Relaxed structures from a DFT study of B on S's site in WS2 (P63/mmc)

They can include metastable forms and reference structures, such as a clean host or a free molecule. Learned potentials proposed many of the starting structures, and made any amorphous part.

A periodic cell (BS35W18, charge -1), relaxed in r2SCAN+rVV10:
54
Lattice="9.5115 0 0 4.7557 8.2372 0 0 0 12.4942" pbc="T T T"
S 1.601 0.914 1.559
S 4.769 0.916 1.561
S 7.937 0.915 1.559
S 3.184 3.663 1.563
S 6.353 3.663 1.563
S 9.524 3.665 1.559
S 4.769 6.405 1.563
S 7.94 6.408 1.562
S 11.109 6.408 1.561
W 3.178 1.826 3.121
W 6.349 1.825 3.121
W 9.519 1.826 3.114
W 4.762 4.571 3.125
W 7.934 4.571 3.122
W 11.103 4.572 3.121
W 6.348 7.317 3.122
W 9.519 7.318 3.122
W 12.689 7.318 3.121
S 1.595 0.918 4.678
S 4.769 0.917 4.68
S 7.944 0.918 4.679
S 3.181 3.66 4.682
S 6.356 3.659 4.682
S 9.525 3.658 4.68
S 4.768 6.409 4.681
S 7.939 6.407 4.68
S 11.11 6.407 4.68
S 3.139 1.829 7.797
S 6.35 1.827 7.795
S 4.746 4.573 7.795
S 7.919 4.551 7.797
S 11.078 4.553 7.798
S 6.314 7.331 7.796
S 9.497 7.316 7.805
S 12.683 7.335 7.794
B 9.507 1.83 8.347
W 1.606 0.898 9.378
W 4.751 0.934 9.355
W 7.904 0.906 9.373
W 3.172 3.665 9.351
W 6.331 3.662 9.352
W 9.505 3.696 9.379
W 4.749 6.403 9.353
W 7.904 6.398 9.354
W 11.108 6.402 9.356
S 3.181 1.84 10.921
S 6.312 1.837 10.921
S 9.504 1.829 10.916
S 4.745 4.571 10.914
S 7.89 4.582 10.922
S 11.11 4.584 10.922
S 6.326 7.29 10.922
S 9.496 7.314 10.892
S 12.672 7.297 10.921

A periodic cell (BS35W18, charge +1), relaxed in r2SCAN+rVV10:
54
Lattice="9.5115 0 0 4.7557 8.2372 0 0 0 12.4942" pbc="T T T"
S 1.599 0.914 1.56
S 4.772 0.914 1.559
S 7.942 0.914 1.561
S 3.189 3.663 1.561
S 6.353 3.662 1.562
S 9.527 3.66 1.562
S 4.771 6.406 1.562
S 7.941 6.406 1.561
S 11.111 6.407 1.563
W 3.179 1.826 3.114
W 6.347 1.826 3.116
W 9.519 1.824 3.116
W 4.763 4.573 3.119
W 7.932 4.572 3.115
W 11.104 4.571 3.115
W 6.348 7.318 3.118
W 9.518 7.317 3.118
W 12.691 7.317 3.118
S 1.601 0.919 4.671
S 4.767 0.919 4.671
S 7.939 0.919 4.672
S 3.184 3.663 4.671
S 6.355 3.664 4.673
S 9.524 3.665 4.671
S 4.77 6.411 4.675
S 7.938 6.41 4.673
S 11.11 6.41 4.672
S 3.152 1.833 7.789
S 6.348 1.818 7.797
S 7.921 4.547 7.807
S 4.735 4.564 7.821
S 11.087 4.552 7.793
S 6.31 7.344 7.806
S 9.496 7.31 7.808
S 12.676 7.336 7.798
B 9.467 1.8 8.416
W 7.896 6.396 9.347
W 1.654 0.911 9.377
W 4.751 0.923 9.353
W 7.868 0.888 9.386
W 3.15 3.646 9.366
W 6.336 3.649 9.356
W 9.533 3.732 9.378
W 4.743 6.417 9.352
W 11.099 6.4 9.353
S 3.189 1.836 10.945
S 6.302 1.838 10.934
S 9.508 1.835 10.867
S 4.745 4.577 10.892
S 7.902 4.589 10.916
S 11.11 4.591 10.942
S 6.338 7.304 10.915
S 9.497 7.313 10.893
S 12.663 7.288 10.929

A periodic cell (BS35W18, charge +1, atomic moments summing to 1.8 μB), relaxed in r2SCAN+rVV10:
54
Lattice="9.5115 0 0 4.7557 8.2372 0 0 0 12.4942" pbc="T T T"
S 1.592 0.914 1.56
S 4.76 0.914 1.562
S 7.931 0.914 1.56
S 3.176 3.66 1.562
S 6.346 3.661 1.563
S 9.516 3.66 1.56
S 4.76 6.406 1.563
S 7.931 6.406 1.562
S 11.102 6.407 1.56
W 3.168 1.824 3.115
W 6.339 1.823 3.114
W 9.51 1.824 3.111
W 4.753 4.569 3.116
W 7.924 4.569 3.115
W 11.094 4.57 3.113
W 6.338 7.315 3.115
W 9.509 7.315 3.116
W 12.679 7.317 3.115
S 1.588 0.917 4.671
S 4.761 0.915 4.671
S 7.932 0.916 4.67
S 3.173 3.661 4.671
S 6.346 3.66 4.672
S 9.517 3.661 4.67
S 4.76 6.407 4.671
S 7.931 6.406 4.671
S 11.101 6.405 4.67
S 3.162 1.837 7.785
S 6.345 1.819 7.788
S 7.938 4.548 7.791
S 4.758 4.571 7.8
S 11.102 4.556 7.779
S 6.329 7.341 7.793
S 9.505 7.312 7.79
S 12.679 7.327 7.788
B 9.463 1.784 8.407
W 6.351 3.651 9.346
W 4.753 6.414 9.344
W 7.916 6.4 9.341
W 11.105 6.399 9.347
W 1.665 0.921 9.372
W 4.754 0.916 9.351
W 7.862 0.888 9.382
W 3.17 3.661 9.355
W 9.549 3.72 9.364
S 3.2 1.843 10.934
S 6.302 1.84 10.93
S 9.514 1.831 10.862
S 4.763 4.577 10.894
S 7.918 4.584 10.909
S 11.117 4.589 10.931
S 6.341 7.303 10.907
S 9.501 7.308 10.892
S 12.675 7.283 10.923

A periodic cell (BS35W18, atomic moments summing to 0.9 μB), relaxed in r2SCAN+rVV10:
54
Lattice="9.5115 0 0 4.7557 8.2372 0 0 0 12.4942" pbc="T T T"
S 1.6 0.914 1.565
S 4.77 0.915 1.566
S 7.94 0.915 1.565
S 3.187 3.663 1.567
S 6.353 3.663 1.568
S 9.525 3.663 1.565
S 4.77 6.406 1.569
S 7.94 6.408 1.567
S 11.11 6.408 1.568
W 3.178 1.826 3.124
W 6.349 1.826 3.125
W 9.52 1.826 3.12
W 4.763 4.572 3.128
W 7.934 4.572 3.125
W 11.104 4.572 3.124
W 6.348 7.318 3.126
W 9.519 7.318 3.126
W 12.69 7.318 3.126
S 1.598 0.919 4.681
S 4.769 0.918 4.682
S 7.942 0.919 4.681
S 3.183 3.662 4.683
S 6.356 3.661 4.683
S 9.525 3.661 4.681
S 4.769 6.41 4.684
S 7.939 6.409 4.683
S 11.111 6.409 4.683
S 3.144 1.833 7.786
S 6.344 1.822 7.79
S 7.923 4.548 7.796
S 4.741 4.567 7.803
S 11.087 4.554 7.787
S 6.313 7.34 7.795
S 9.497 7.313 7.799
S 12.677 7.336 7.79
B 9.472 1.802 8.373
W 4.748 0.925 9.35
W 6.335 3.652 9.348
W 4.745 6.412 9.345
W 7.902 6.397 9.343
W 11.102 6.4 9.348
W 1.634 0.912 9.369
W 7.878 0.896 9.375
W 3.159 3.655 9.355
W 9.527 3.714 9.368
S 3.184 1.839 10.932
S 6.304 1.837 10.925
S 9.506 1.833 10.886
S 4.748 4.575 10.895
S 7.903 4.584 10.911
S 11.11 4.588 10.93
S 6.334 7.301 10.91
S 9.496 7.312 10.889
S 12.668 7.291 10.921

A periodic cell (BS75W38, charge -1), relaxed in r2SCAN+rVV10:
114
Lattice="-11.0967 -8.2372 0 -12.6819 5.4914 0 -6.341 0 -12.4942" pbc="T T T"
S -15.851 -7.323 -10.933
S -23.778 -4.577 -10.933
S -20.607 -4.577 -10.931
S -17.437 -4.575 -10.932
S -14.267 -4.577 -10.931
S -25.364 -1.831 -10.932
S -22.193 -1.831 -10.932
S -19.022 -1.832 -10.932
S -15.852 -1.832 -10.932
S -12.681 -1.831 -10.932
S -9.51 -1.83 -10.932
S -23.778 0.915 -10.932
S -20.608 0.915 -10.932
S -17.438 0.915 -10.933
S -14.266 0.915 -10.933
S -11.095 0.915 -10.932
S -7.927 0.914 -10.933
S -19.023 3.661 -10.932
S -15.853 3.661 -10.932
W -17.436 -6.407 -9.373
W -14.267 -6.407 -9.368
W -25.362 -3.661 -9.37
W -22.191 -3.661 -9.369
W -19.021 -3.662 -9.368
W -15.852 -3.662 -9.368
W -12.681 -3.661 -9.369
W -23.778 -0.915 -9.37
W -20.606 -0.915 -9.37
W -17.436 -0.915 -9.37
W -14.266 -0.915 -9.371
W -11.095 -0.915 -9.37
W -7.925 -0.914 -9.368
W -22.192 1.831 -9.37
W -19.022 1.832 -9.369
W -15.851 1.831 -9.371
W -12.68 1.831 -9.371
W -9.509 1.831 -9.368
W -17.437 4.577 -9.368
S -15.856 -7.32 -7.805
S -20.607 -4.577 -7.806
S -17.437 -4.581 -7.805
S -14.267 -4.577 -7.806
S -11.096 -4.577 -7.808
S -25.364 -1.831 -7.808
S -22.192 -1.831 -7.808
S -19.022 -1.831 -7.807
S -15.851 -1.831 -7.808
S -12.681 -1.83 -7.808
S -9.511 -1.83 -7.808
S -20.607 0.915 -7.808
S -17.437 0.916 -7.809
S -14.267 0.915 -7.809
S -11.096 0.915 -7.808
S -7.922 0.917 -7.804
S -19.022 3.662 -7.806
S -15.852 3.661 -7.808
S -12.681 3.66 -7.808
S -14.311 -6.402 -4.693
S -11.121 -6.404 -4.705
S -22.218 -3.66 -4.701
S -19.034 -3.687 -4.692
S -15.878 -3.688 -4.693
S -12.696 -3.659 -4.701
S -9.525 -3.66 -4.705
S -20.627 -0.923 -4.704
S -17.455 -0.932 -4.697
S -14.282 -0.921 -4.705
S -11.103 -0.91 -4.697
S -7.927 -0.9 -4.694
S -4.791 -0.901 -4.694
S -19.04 1.822 -4.7
S -15.874 1.827 -4.705
S -12.699 1.833 -4.705
S -9.507 1.836 -4.693
S -14.298 4.581 -4.698
B -6.361 1.825 -4.13
W -12.703 -7.313 -3.136
W -20.64 -4.571 -3.133
W -14.274 -4.571 -3.132
W -11.111 -4.576 -3.143
W -7.946 -4.584 -3.143
W -17.455 -4.549 -3.105
W -22.218 -1.829 -3.143
W -19.052 -1.84 -3.136
W -15.859 -1.84 -3.136
W -12.693 -1.828 -3.141
W -9.52 -1.838 -3.135
W -6.359 -1.846 -3.133
W -17.455 0.903 -3.142
W -14.286 0.912 -3.146
W -11.116 0.926 -3.136
W -7.971 0.898 -3.108
W -4.749 0.896 -3.106
W -15.882 3.651 -3.137
W -12.71 3.663 -3.142
S -14.262 -6.393 -1.559
S -11.114 -6.403 -1.579
S -22.227 -3.655 -1.577
S -19.068 -3.65 -1.559
S -12.687 -3.654 -1.576
S -9.527 -3.667 -1.579
S -6.358 -3.679 -1.577
S -15.844 -3.649 -1.559
S -20.632 -0.918 -1.579
S -17.455 -0.926 -1.584
S -14.277 -0.912 -1.581
S -11.107 -0.911 -1.583
S -7.942 -0.946 -1.559
S -4.775 -0.949 -1.559
S -15.87 1.82 -1.582
S -12.708 1.833 -1.581
S -9.554 1.845 -1.56
S -6.359 1.828 -1.562
S -14.294 4.578 -1.584

A periodic cell (BS75W38, atomic moments summing to 0.9 μB), relaxed in r2SCAN+rVV10:
114
Lattice="-11.0967 -8.2372 0 -12.6819 5.4914 0 -6.341 0 -12.4942" pbc="T T T"
S -23.778 -4.576 -10.951
S -22.193 -1.829 -10.951
S -19.022 -1.83 -10.95
S -17.438 0.917 -10.95
S -14.267 0.917 -10.951
S -11.096 0.916 -10.95
S -7.926 0.915 -10.95
S -15.85 -7.321 -10.949
S -20.607 -4.575 -10.949
S -17.436 -4.574 -10.95
S -14.267 -4.575 -10.947
S -25.365 -1.828 -10.948
S -15.852 -1.83 -10.949
S -12.682 -1.831 -10.948
S -9.51 -1.83 -10.948
S -23.779 0.916 -10.949
S -20.607 0.916 -10.95
S -19.022 3.662 -10.949
S -15.853 3.664 -10.949
W -17.438 -6.407 -9.393
W -14.268 -6.406 -9.387
W -25.364 -3.66 -9.39
W -22.193 -3.661 -9.391
W -19.023 -3.661 -9.389
W -15.853 -3.661 -9.387
W -12.683 -3.661 -9.387
W -23.779 -0.915 -9.389
W -20.608 -0.916 -9.39
W -17.438 -0.915 -9.39
W -14.268 -0.915 -9.39
W -11.097 -0.916 -9.39
W -7.926 -0.915 -9.388
W -22.194 1.83 -9.389
W -19.023 1.831 -9.389
W -15.853 1.832 -9.391
W -12.682 1.831 -9.391
W -9.511 1.831 -9.39
W -17.439 4.577 -9.388
S -15.856 -7.32 -7.827
S -20.607 -4.575 -7.829
S -17.438 -4.579 -7.828
S -14.268 -4.576 -7.827
S -11.096 -4.576 -7.829
S -25.364 -1.83 -7.829
S -22.193 -1.83 -7.831
S -19.023 -1.83 -7.831
S -15.852 -1.829 -7.829
S -12.681 -1.829 -7.83
S -9.511 -1.83 -7.83
S -20.607 0.915 -7.83
S -17.437 0.917 -7.83
S -14.267 0.917 -7.831
S -11.097 0.916 -7.831
S -7.924 0.918 -7.829
S -19.022 3.662 -7.828
S -15.852 3.663 -7.831
S -12.681 3.662 -7.831
S -14.323 -6.406 -4.674
S -11.123 -6.411 -4.703
S -22.211 -3.668 -4.692
S -19.027 -3.692 -4.674
S -15.887 -3.695 -4.677
S -12.701 -3.661 -4.697
S -9.526 -3.659 -4.701
S -20.625 -0.925 -4.701
S -17.457 -0.927 -4.694
S -14.287 -0.922 -4.704
S -11.105 -0.91 -4.694
S -7.923 -0.886 -4.667
S -4.796 -0.892 -4.673
S -19.04 1.834 -4.69
S -15.88 1.831 -4.701
S -12.698 1.832 -4.701
S -9.493 1.834 -4.669
S -14.299 4.578 -4.692
B -6.339 1.84 -4.074
W -12.703 -7.315 -3.133
W -20.632 -4.57 -3.117
W -14.274 -4.569 -3.125
W -11.112 -4.579 -3.146
W -7.947 -4.583 -3.143
W -17.457 -4.538 -3.078
W -22.216 -1.831 -3.144
W -19.048 -1.838 -3.13
W -15.863 -1.837 -3.133
W -12.695 -1.827 -3.144
W -9.521 -1.836 -3.131
W -6.357 -1.839 -3.115
W -17.457 0.906 -3.139
W -14.287 0.913 -3.149
W -11.116 0.925 -3.132
W -7.976 0.895 -3.071
W -4.743 0.89 -3.076
W -15.881 3.654 -3.13
W -12.71 3.66 -3.141
S -11.112 -6.407 -1.583
S -22.231 -3.656 -1.577
S -12.684 -3.652 -1.581
S -9.532 -3.672 -1.584
S -6.362 -3.683 -1.575
S -20.635 -0.914 -1.583
S -17.455 -0.922 -1.58
S -14.279 -0.911 -1.585
S -11.116 -0.914 -1.581
S -15.869 1.816 -1.582
S -12.713 1.829 -1.584
S -14.291 4.574 -1.581
S -14.249 -6.39 -1.547
S -19.08 -3.638 -1.541
S -15.836 -3.637 -1.547
S -7.953 -0.961 -1.541
S -4.773 -0.966 -1.538
S -9.573 1.847 -1.543
S -6.362 1.827 -1.54

A periodic cell (BS35W18, charge +1), relaxed in HSE06:
54
Lattice="9.5115 0 0 4.7557 8.2372 0 0 0 12.4942" pbc="T T T"
S 1.598 0.913 1.57
S 4.771 0.913 1.569
S 7.941 0.913 1.571
S 3.188 3.662 1.571
S 6.352 3.661 1.572
S 9.526 3.659 1.572
S 4.77 6.405 1.573
S 7.939 6.405 1.571
S 11.11 6.406 1.573
W 3.179 1.826 3.114
W 6.347 1.826 3.116
W 9.52 1.824 3.116
W 4.763 4.573 3.119
W 7.933 4.572 3.115
W 11.104 4.571 3.115
W 6.348 7.318 3.118
W 9.518 7.317 3.118
W 12.691 7.317 3.118
S 1.6 0.918 4.661
S 4.766 0.918 4.661
S 7.937 0.918 4.662
S 3.182 3.662 4.661
S 6.354 3.663 4.662
S 9.523 3.664 4.661
S 4.769 6.41 4.665
S 7.936 6.409 4.663
S 11.109 6.409 4.662
S 3.154 1.834 7.799
S 6.349 1.819 7.808
S 7.922 4.548 7.817
S 4.737 4.565 7.831
S 11.089 4.553 7.803
S 6.312 7.345 7.817
S 9.498 7.311 7.818
S 12.677 7.337 7.808
B 9.468 1.801 8.427
W 7.896 6.396 9.347
W 1.653 0.911 9.377
W 4.751 0.922 9.353
W 7.868 0.888 9.386
W 3.15 3.646 9.366
W 6.336 3.649 9.356
W 9.533 3.732 9.378
W 4.743 6.417 9.352
W 11.099 6.4 9.353
S 3.19 1.837 10.935
S 6.303 1.839 10.924
S 9.509 1.836 10.857
S 4.747 4.578 10.881
S 7.903 4.59 10.906
S 11.111 4.592 10.932
S 6.339 7.305 10.904
S 9.498 7.314 10.882
S 12.664 7.289 10.919

A periodic cell (BS35W18, net moment 1 μB), relaxed in HSE06:
54
Lattice="9.5115 0 0 4.7557 8.2372 0 0 0 12.4942" pbc="T T T"
S 1.599 0.913 1.575
S 4.769 0.914 1.576
S 7.939 0.914 1.575
S 3.186 3.662 1.578
S 6.352 3.662 1.578
S 9.524 3.662 1.575
S 4.769 6.405 1.579
S 7.939 6.407 1.577
S 11.109 6.407 1.578
W 3.179 1.826 3.124
W 6.349 1.826 3.125
W 9.52 1.826 3.12
W 4.763 4.572 3.128
W 7.934 4.572 3.125
W 11.104 4.572 3.124
W 6.348 7.318 3.126
W 9.519 7.318 3.126
W 12.69 7.318 3.126
S 1.597 0.918 4.671
S 4.767 0.917 4.672
S 7.941 0.918 4.671
S 3.182 3.661 4.673
S 6.355 3.66 4.673
S 9.524 3.66 4.671
S 4.768 6.409 4.674
S 7.938 6.407 4.673
S 11.109 6.408 4.672
S 3.145 1.834 7.796
S 6.345 1.823 7.8
S 7.924 4.549 7.806
S 4.742 4.568 7.813
S 11.088 4.555 7.797
S 6.315 7.341 7.806
S 9.498 7.314 7.809
S 12.678 7.337 7.8
B 9.474 1.803 8.384
W 4.748 0.925 9.35
W 6.335 3.652 9.348
W 4.745 6.412 9.345
W 7.901 6.397 9.343
W 11.101 6.4 9.348
W 1.634 0.911 9.369
W 7.878 0.896 9.376
W 3.159 3.655 9.355
W 9.526 3.713 9.368
S 3.186 1.839 10.921
S 6.305 1.838 10.915
S 9.507 1.834 10.876
S 4.749 4.576 10.885
S 7.904 4.585 10.901
S 11.111 4.589 10.919
S 6.336 7.303 10.9
S 9.497 7.313 10.879
S 12.669 7.292 10.911

A periodic cell (BS35W18, charge -1), relaxed in HSE06:
54
Lattice="9.5115 0 0 4.7557 8.2372 0 0 0 12.4942" pbc="T T T"
S 1.599 0.913 1.569
S 4.768 0.915 1.571
S 7.936 0.914 1.569
S 3.183 3.662 1.573
S 6.351 3.662 1.573
S 9.523 3.663 1.569
S 4.768 6.404 1.573
S 7.939 6.407 1.572
S 11.107 6.407 1.571
W 3.178 1.826 3.121
W 6.349 1.825 3.121
W 9.519 1.826 3.114
W 4.763 4.571 3.125
W 7.934 4.571 3.122
W 11.103 4.572 3.121
W 6.348 7.318 3.122
W 9.519 7.318 3.122
W 12.689 7.318 3.121
S 1.594 0.917 4.668
S 4.768 0.916 4.67
S 7.943 0.917 4.668
S 3.18 3.659 4.672
S 6.354 3.658 4.671
S 9.524 3.657 4.67
S 4.767 6.408 4.671
S 7.938 6.406 4.67
S 11.109 6.406 4.67
S 3.14 1.83 7.807
S 6.351 1.828 7.805
S 4.748 4.574 7.805
S 7.92 4.552 7.807
S 11.079 4.554 7.808
S 6.316 7.332 7.806
S 9.498 7.317 7.815
S 12.684 7.336 7.805
B 9.508 1.831 8.357
W 1.606 0.898 9.378
W 4.751 0.934 9.355
W 7.904 0.906 9.373
W 3.172 3.665 9.351
W 6.331 3.662 9.352
W 9.505 3.696 9.379
W 4.749 6.403 9.353
W 7.903 6.398 9.354
W 11.107 6.402 9.356
S 3.182 1.841 10.911
S 6.313 1.837 10.911
S 9.505 1.83 10.906
S 4.746 4.572 10.903
S 7.891 4.583 10.912
S 11.111 4.585 10.912
S 6.327 7.291 10.912
S 9.497 7.315 10.882
S 12.674 7.298 10.911

A periodic cell (BS35W18, charge +1), relaxed in DD-RSH-CAM:
54
Lattice="9.5115 0 0 4.7557 8.2372 0 0 0 12.4942" pbc="T T T"
S 1.598 0.914 1.568
S 4.771 0.913 1.568
S 7.942 0.914 1.569
S 3.188 3.662 1.57
S 6.353 3.661 1.57
S 9.526 3.66 1.57
S 4.77 6.406 1.571
S 7.94 6.406 1.569
S 11.111 6.407 1.571
W 3.179 1.826 3.116
W 6.348 1.826 3.118
W 9.52 1.825 3.117
W 4.764 4.573 3.12
W 7.933 4.572 3.117
W 11.104 4.571 3.117
W 6.348 7.318 3.119
W 9.518 7.317 3.119
W 12.691 7.318 3.119
S 1.6 0.919 4.666
S 4.767 0.918 4.665
S 7.939 0.919 4.667
S 3.183 3.662 4.665
S 6.354 3.663 4.667
S 9.524 3.663 4.666
S 4.769 6.41 4.669
S 7.937 6.409 4.667
S 11.109 6.41 4.667
S 3.146 1.831 7.797
S 6.349 1.819 7.804
S 7.925 4.546 7.812
S 4.736 4.564 7.826
S 11.088 4.556 7.799
S 6.311 7.346 7.811
S 9.498 7.312 7.814
S 12.679 7.339 7.805
B 9.464 1.798 8.431
W 7.894 6.394 9.344
W 1.651 0.911 9.376
W 4.75 0.922 9.352
W 7.863 0.886 9.389
W 3.151 3.648 9.364
W 6.337 3.651 9.354
W 9.536 3.729 9.375
W 4.746 6.416 9.351
W 11.101 6.404 9.352
S 3.188 1.837 10.934
S 6.301 1.839 10.925
S 9.507 1.834 10.857
S 4.747 4.577 10.882
S 7.906 4.588 10.904
S 11.11 4.592 10.931
S 6.34 7.304 10.905
S 9.497 7.314 10.882
S 12.666 7.287 10.921

A periodic cell (BS35W18, net moment 1 μB), relaxed in DD-RSH-CAM:
54
Lattice="9.5115 0 0 4.7557 8.2372 0 0 0 12.4942" pbc="T T T"
S 1.599 0.914 1.573
S 4.769 0.915 1.574
S 7.939 0.915 1.573
S 3.185 3.663 1.575
S 6.353 3.662 1.576
S 9.524 3.663 1.573
S 4.769 6.406 1.576
S 7.939 6.407 1.575
S 11.109 6.408 1.575
W 3.178 1.826 3.125
W 6.349 1.826 3.126
W 9.52 1.826 3.121
W 4.764 4.572 3.128
W 7.934 4.572 3.125
W 11.104 4.572 3.125
W 6.349 7.318 3.126
W 9.519 7.318 3.126
W 12.69 7.319 3.126
S 1.596 0.918 4.675
S 4.768 0.917 4.675
S 7.942 0.918 4.676
S 3.182 3.661 4.676
S 6.355 3.661 4.676
S 9.525 3.659 4.676
S 4.769 6.409 4.677
S 7.938 6.408 4.676
S 11.11 6.408 4.676
S 3.146 1.833 7.792
S 6.345 1.821 7.795
S 7.925 4.548 7.804
S 4.742 4.569 7.81
S 11.087 4.556 7.793
S 6.314 7.342 7.802
S 9.497 7.314 7.805
S 12.677 7.337 7.796
B 9.471 1.8 8.39
W 4.748 0.924 9.349
W 6.335 3.651 9.347
W 4.744 6.412 9.344
W 7.9 6.397 9.341
W 11.101 6.401 9.348
W 1.636 0.914 9.37
W 7.876 0.896 9.377
W 3.158 3.655 9.353
W 9.528 3.713 9.369
S 3.187 1.84 10.924
S 6.303 1.839 10.918
S 9.506 1.832 10.877
S 4.749 4.576 10.884
S 7.904 4.585 10.902
S 11.111 4.589 10.921
S 6.334 7.302 10.901
S 9.497 7.312 10.881
S 12.669 7.291 10.914

A periodic cell (BS35W18, charge -1), relaxed in DD-RSH-CAM:
54
Lattice="9.5115 0 0 4.7557 8.2372 0 0 0 12.4942" pbc="T T T"
S 1.6 0.914 1.569
S 4.768 0.916 1.571
S 7.937 0.914 1.569
S 3.183 3.662 1.573
S 6.352 3.662 1.573
S 9.523 3.664 1.569
S 4.768 6.405 1.573
S 7.939 6.407 1.572
S 11.108 6.407 1.571
W 3.178 1.826 3.123
W 6.349 1.826 3.123
W 9.519 1.826 3.116
W 4.763 4.571 3.126
W 7.934 4.571 3.124
W 11.103 4.572 3.123
W 6.348 7.318 3.123
W 9.519 7.318 3.123
W 12.689 7.318 3.123
S 1.594 0.918 4.674
S 4.768 0.916 4.674
S 7.943 0.917 4.674
S 3.181 3.659 4.676
S 6.355 3.659 4.675
S 9.524 3.657 4.675
S 4.768 6.408 4.675
S 7.939 6.407 4.674
S 11.109 6.407 4.674
S 3.139 1.828 7.801
S 6.351 1.827 7.799
S 4.747 4.574 7.802
S 7.921 4.552 7.802
S 11.077 4.554 7.802
S 6.316 7.334 7.8
S 9.497 7.316 7.809
S 12.683 7.336 7.798
B 9.507 1.831 8.359
W 3.169 3.663 9.349
W 4.749 6.406 9.35
W 1.607 0.899 9.378
W 4.752 0.931 9.354
W 7.902 0.906 9.373
W 6.332 3.661 9.35
W 9.505 3.696 9.379
W 7.904 6.399 9.351
W 11.106 6.402 9.353
S 3.183 1.84 10.912
S 6.312 1.837 10.913
S 9.504 1.829 10.907
S 4.745 4.572 10.9
S 7.89 4.583 10.913
S 11.112 4.585 10.912
S 6.327 7.291 10.913
S 9.497 7.314 10.883
S 12.673 7.296 10.912
